Trigonal Bi2SbGaTe6 from first principles

The starting structure is that of Bi2Te3 (R-3m), with 1/4 of the Bi replaced by Sb and 1/4 of the Bi replaced by Ga in one ordered arrangement.

r2SCAN+D3(BJ): meta-GGA DFT (our DFT code), gave the structure
rVV10: plane-wave DFT (our DFT code), relaxed for itself

Computing times, on virtual CPUs of a shared AMD EPYC server
Method | k-points | One run
r2SCAN+D3(BJ) (our DFT code) | 9×9×9 | 3.9 min on 2 CPUs
r2SCAN+D3(BJ) (VASP) | 9×9×9 | not given
rVV10 (our DFT code) | 9×9×9 | 1.9 min on 2 CPUs
MVS (VASP) | 9×9×9 | not given
r2SCAN+D3(BJ)-ATM (our DFT code) | 9×9×9 | 2.1 min on 2 CPUs
One run is the wall time to compute the 10-atom cell from scratch, at fixed geometry with those k-points, plus any analysis of its bands, orbitals and charges, which differs between methods.

The density of states is a broadened average over interpolated bands, and can be 20% or more from the value at the Fermi level itself.

The crystal is trigonal (R3m). Its primitive cell in fractional coordinates:
a, b, c = 4.267, 4.267, 20.666 Å; α, β, γ = 90°, 95.93°, 120°
Ga 0.3982 0.6991 0.0972
Sb 0.6093 0.3047 0.914
Te 0.2209 0.6105 0.8314
Te 0.0056 0.0028 0.0083
Te 0.7908 0.8954 0.6863
Te 0.2061 0.1031 0.3092
Te 0.9987 0.4994 0.4981
Te 0.7736 0.3868 0.1604
Bi 0.5969 0.7985 0.3954
Bi 0.3998 0.1999 0.5997

Method | Formation energy (eV/atom) | Volume per atom (Å³) | Density of states at E_F (states/eV per atom)
r2SCAN+D3(BJ) | −0.202 | 32.35 | 0.09
rVV10 | −0.164 | 33.66 | 0.20

It has no band gap in r2SCAN+D3(BJ).